Relaxed structures: Zr8NO2

The outermost plane of O on both faces of a (10-10) film of Zr8NO2 was replaced by C, S or Se. The film has 22 atoms in its cell. They relaxed, at the in-plane lattice that an earlier step gave it.

A (10-10) film of Zr8NO2, about 12 Å thick (on the ordered crystal's own axes), relaxed in PBEsol:
22
Lattice="6.7478 0 0 0 5.0295 0 0 0 22.7388" pbc="T T F"
O 0 3.987 6.426
Zr 0 1.06 6.588
Zr 3.374 1.219 6.7
Zr 1.707 3.734 7.601
Zr 5.041 3.734 7.601
N 3.374 5.008 8.433
Zr 1.787 1.247 9.366
Zr 4.961 1.247 9.366
Zr 3.374 3.757 10.277
O 0 1.054 10.403
Zr 0 3.869 10.379
O 3.374 3.976 12.336
Zr 3.374 1.161 12.359
Zr 0 1.272 12.462
Zr 1.587 3.782 13.373
Zr 5.161 3.782 13.373
N 0 0.021 14.306
Zr 1.667 1.295 15.138
Zr 5.081 1.295 15.138
Zr 0 3.811 16.039
Zr 3.374 3.969 16.151
O 3.374 1.042 16.312

A (10-10) film of Zr8NO2, about 12 Å thick (on the ordered crystal's own axes), relaxed in r2SCAN:
22
Lattice="6.7478 0 0 0 5.0295 0 0 0 22.7388" pbc="T T F"
O 0 3.952 6.329
Zr 0 1.045 6.44
Zr 3.374 1.205 6.615
Zr 1.696 3.721 7.531
Zr 5.052 3.721 7.531
N 3.374 5.004 8.372
Zr 1.765 1.241 9.302
Zr 4.983 1.241 9.302
Zr 3.374 3.765 10.261
O 0 1.109 10.397
Zr 0 3.841 10.382
O 3.374 3.921 12.342
Zr 3.374 1.189 12.357
Zr 0 1.264 12.478
Zr 1.609 3.788 13.437
Zr 5.139 3.788 13.437
N 0 0.026 14.366
Zr 1.678 1.308 15.208
Zr 5.07 1.308 15.208
Zr 0 3.824 16.124
Zr 3.374 3.984 16.298
O 3.374 1.078 16.41

A (10-10) film of Zr8NO2, about 12 Å thick (on the ordered crystal's own axes), with C for the outermost O, relaxed in PBEsol:
22
Lattice="6.7478 0 0 0 5.0295 0 0 0 22.8857" pbc="T T F"
C 0 4.063 6.404
Zr 0 1.205 6.654
Zr 3.374 1.156 6.739
Zr 1.706 3.744 7.636
Zr 5.042 3.744 7.636
N 3.374 5.011 8.504
Zr 1.791 1.222 9.461
Zr 4.957 1.222 9.461
Zr 3.374 3.767 10.337
Zr 0 3.687 10.423
O 0 1.393 10.491
O 3.374 3.636 12.395
Zr 0 1.262 12.549
Zr 3.374 1.342 12.463
Zr 1.583 3.807 13.425
Zr 5.165 3.807 13.425
N 0 0.018 14.382
Zr 1.668 1.285 15.25
Zr 5.08 1.285 15.25
Zr 0 3.874 16.147
Zr 3.374 3.824 16.231
C 3.374 0.966 16.482

A (10-10) film of Zr8NO2, about 12 Å thick (on the ordered crystal's own axes), with C for the outermost O, relaxed in r2SCAN:
22
Lattice="6.7478 0 0 0 5.0295 0 0 0 22.8857" pbc="T T F"
C 0 4.049 6.307
Zr 0 1.202 6.533
Zr 3.374 1.13 6.648
Zr 1.702 3.736 7.559
Zr 5.046 3.736 7.559
N 3.374 5.008 8.453
Zr 1.771 1.214 9.397
Zr 4.976 1.214 9.397
Zr 3.374 3.777 10.323
Zr 0 3.682 10.427
O 0 1.367 10.488
O 3.374 3.663 12.398
Zr 3.374 1.348 12.459
Zr 0 1.253 12.563
Zr 1.603 3.815 13.488
Zr 5.145 3.815 13.488
N 0 0.021 14.432
Zr 1.672 1.294 15.327
Zr 5.075 1.294 15.327
Zr 0 3.899 16.237
Zr 3.374 3.827 16.353
C 3.374 0.98 16.579

A (10-10) film of Zr8NO2, about 12 Å thick (on the ordered crystal's own axes), with S for the outermost O, relaxed in PBEsol:
22
Lattice="6.7478 0 0 0 5.0295 0 0 0 22.8857" pbc="T T F"
S 0 3.573 5.85
Zr 0 1.078 6.621
Zr 3.374 1.109 6.732
Zr 1.768 3.661 7.693
Zr 4.98 3.661 7.693
N 3.374 4.98 8.519
Zr 1.798 1.241 9.427
Zr 4.95 1.241 9.427
O 0 1.033 10.432
Zr 3.374 3.78 10.393
Zr 0 3.856 10.441
Zr 3.374 1.173 12.444
Zr 0 1.249 12.492
O 3.374 3.997 12.453
Zr 1.576 3.789 13.459
Zr 5.172 3.789 13.459
N 0 0.05 14.366
Zr 1.606 1.368 15.193
Zr 5.142 1.368 15.193
Zr 0 3.92 16.153
Zr 3.374 3.952 16.265
S 3.374 1.456 17.036

A (10-10) film of Zr8NO2, about 12 Å thick (on the ordered crystal's own axes), with S for the outermost O, relaxed in r2SCAN:
22
Lattice="6.7478 0 0 0 5.0295 0 0 0 22.8857" pbc="T T F"
S 0 3.561 5.717
Zr 0 1.064 6.488
Zr 3.374 1.092 6.648
Zr 1.76 3.649 7.617
Zr 4.988 3.649 7.617
N 3.374 4.973 8.457
Zr 1.777 1.232 9.367
Zr 4.97 1.232 9.367
O 0 1.075 10.433
Zr 3.374 3.786 10.374
Zr 0 3.833 10.453
Zr 3.374 1.196 12.432
Zr 0 1.243 12.511
O 3.374 3.954 12.453
Zr 1.597 3.797 13.519
Zr 5.151 3.797 13.519
N 0 0.057 14.429
Zr 1.614 1.38 15.268
Zr 5.134 1.38 15.268
Zr 0 3.937 16.238
Zr 3.374 3.965 16.398
S 3.374 1.468 17.168

A (10-10) film of Zr8NO2, about 12 Å thick (on the ordered crystal's own axes), with Se for the outermost O, relaxed in PBEsol:
22
Lattice="6.7478 0 0 0 5.0295 0 0 0 22.8857" pbc="T T F"
Se 0 3.554 5.641
Zr 0 1.061 6.672
Zr 3.374 1.113 6.731
Zr 1.783 3.664 7.693
Zr 4.965 3.664 7.693
N 3.374 4.98 8.526
Zr 1.809 1.245 9.442
Zr 4.939 1.245 9.442
O 0 1.035 10.427
Zr 3.374 3.782 10.406
Zr 0 3.855 10.399
Zr 0 1.248 12.48
Zr 3.374 1.174 12.487
O 3.374 3.994 12.459
Zr 1.565 3.785 13.444
Zr 5.183 3.785 13.444
N 0 0.049 14.36
Zr 1.591 1.365 15.192
Zr 5.157 1.365 15.192
Zr 0 3.917 16.155
Zr 3.374 3.969 16.213
Se 3.374 1.475 17.245

A (10-10) film of Zr8NO2, about 12 Å thick (on the ordered crystal's own axes), with Se for the outermost O, relaxed in r2SCAN:
22
Lattice="6.7478 0 0 0 5.0295 0 0 0 22.8857" pbc="T T F"
Se 0 3.545 5.498
Zr 0 1.05 6.526
Zr 3.374 1.086 6.637
Zr 1.773 3.645 7.618
Zr 4.974 3.645 7.618
N 3.374 4.969 8.459
Zr 1.786 1.234 9.375
Zr 4.962 1.234 9.375
O 0 1.08 10.425
Zr 0 3.831 10.423
Zr 3.374 3.789 10.386
Zr 0 1.241 12.5
Zr 3.374 1.199 12.462
O 3.374 3.949 12.46
Zr 1.588 3.795 13.511
Zr 5.16 3.795 13.511
N 0 0.06 14.427
Zr 1.6 1.384 15.268
Zr 5.147 1.384 15.268
Zr 0 3.944 16.249
Zr 3.374 3.979 16.36
Se 3.374 1.484 17.387
